Relaxed structures: Mg2CdZn3Te6

One point defect at a time was put into Mg2CdZn3Te6: Zn vacancy (site 2 of 3); Te vacancy (site 6 of 6). The perfect cell has 24 atoms. Its lattice was held, and the atoms relaxed.

A neutral Zn vacancy (site 2 of 3) in Mg2CdZn3Te6 (P1), 24-atom cell, spin-polarized, relaxed in r2SCAN:
23
Lattice="0.0011 -4.4364 7.302 -0.0006 -4.4364 -7.302 11.6211 2.2175 0.0013" pbc="T T T"
Te 2.444 -4.54 -6.296
Mg 10.448 -4.435 -3.658
Cd 6.463 -2.219 -3.687
Zn 2.485 -4.513 -3.638
Te 4.991 -4.432 -2.757
Te 1.386 -2.221 -2.706
Te 9.089 -2.217 -2.675
Te 1.384 -6.655 -2.559
Zn 9.142 -6.603 -0.019
Mg 5.074 -4.425 0.039
Zn 9.158 -2.264 -0.02
Zn 1.22 -2.215 -0.033
Mg 5.099 -0.02 0.043
Te 6.583 -6.646 0.802
Te 10.44 -4.435 0.792
Te 6.614 -2.234 0.819
Te 10.322 0.006 0.826
Te 2.427 -4.334 1.012
Mg 10.394 -4.433 3.584
Cd 6.453 -2.22 3.633
Zn 2.486 -4.365 3.672
Te 4.992 -4.445 4.551
Te 9.087 -2.215 4.629

A neutral Zn vacancy (site 2 of 3) in Mg2CdZn3Te6 (P1), 24-atom cell, spin-polarized, relaxed in PBEsol (doubtful):
23
Lattice="0.0013 -4.4012 7.2474 0.0002 -4.4013 -7.2474 11.5456 2.1987 0.0009" pbc="T T T"
Te 2.338 -4.358 -6.296
Zn 2.442 -4.491 -3.677
Cd 6.415 -2.197 -3.654
Mg 10.428 -4.392 -3.63
Te 4.937 -4.396 -2.749
Te 1.419 -2.199 -2.656
Te 9.02 -2.199 -2.636
Te 1.419 -6.6 -2.479
Zn 9.112 -6.543 0.002
Zn 9.104 -2.264 0.007
Zn 1.312 -2.207 0.023
Mg 4.983 -4.411 0.061
Mg 5.011 -0.016 0.067
Te 6.567 -6.598 0.805
Te 10.45 -4.399 0.763
Te 6.562 -2.225 0.82
Te 10.294 -0.001 0.806
Te 2.319 -4.464 0.954
Mg 10.351 -4.393 3.55
Zn 2.444 -4.299 3.568
Cd 6.409 -2.199 3.612
Te 4.938 -4.405 4.508
Te 9.023 -2.19 4.609

A neutral Te vacancy (site 6 of 6) in Mg2CdZn3Te6 (P1), 24-atom cell, relaxed in r2SCAN:
23
Lattice="0.0011 -4.4364 7.302 -0.0006 -4.4364 -7.302 11.6211 2.2175 0.0013" pbc="T T T"
Zn 3.09 -4.437 -4.752
Mg 10.429 -4.436 -3.591
Cd 6.415 -2.191 -3.502
Te 1.468 -6.495 -2.835
Te 1.487 -2.375 -2.829
Te 4.991 -4.439 -2.679
Te 9.097 -2.2 -2.61
Zn 1.041 -6.166 -0.299
Zn 1.053 -2.709 -0.294
Zn 9.079 -6.666 -0.011
Zn 9.047 -2.203 0.037
Mg 5.186 -4.45 0.063
Mg 4.878 0.007 0.403
Te 10.357 -4.44 0.856
Te 10.375 0.008 0.87
Te 6.59 -6.674 0.958
Te 6.557 -2.206 0.958
Te 2.504 -4.444 1.076
Mg 10.463 -4.434 3.693
Cd 6.414 -2.247 3.797
Zn 2.452 -4.432 3.891
Te 9.104 -2.234 4.667
Te 4.934 -4.435 4.823

A neutral Te vacancy (site 6 of 6) in Mg2CdZn3Te6 (P1), 24-atom cell, relaxed in PBEsol:
23
Lattice="0.0013 -4.4012 7.2474 0.0002 -4.4013 -7.2474 11.5456 2.1987 0.0009" pbc="T T T"
Zn 2.974 -4.402 -4.625
Mg 10.369 -4.397 -3.569
Cd 6.363 -2.168 -3.474
Te 1.493 -6.418 -2.848
Te 1.516 -2.385 -2.845
Te 4.949 -4.406 -2.668
Te 9.02 -2.18 -2.59
Zn 1.047 -6.111 -0.313
Zn 1.071 -2.695 -0.311
Zn 9.023 -6.619 -0.013
Zn 8.993 -2.176 0.038
Mg 5.187 -4.419 0.067
Mg 4.755 0.005 0.469
Te 10.29 -4.402 0.826
Te 10.326 0.01 0.844
Te 6.556 -6.651 0.961
Te 6.52 -2.166 0.958
Te 2.507 -4.413 1.067
Mg 10.407 -4.403 3.656
Zn 2.464 -4.397 3.83
Cd 6.365 -2.236 3.768
Te 9.034 -2.218 4.627
Te 4.905 -4.399 4.81
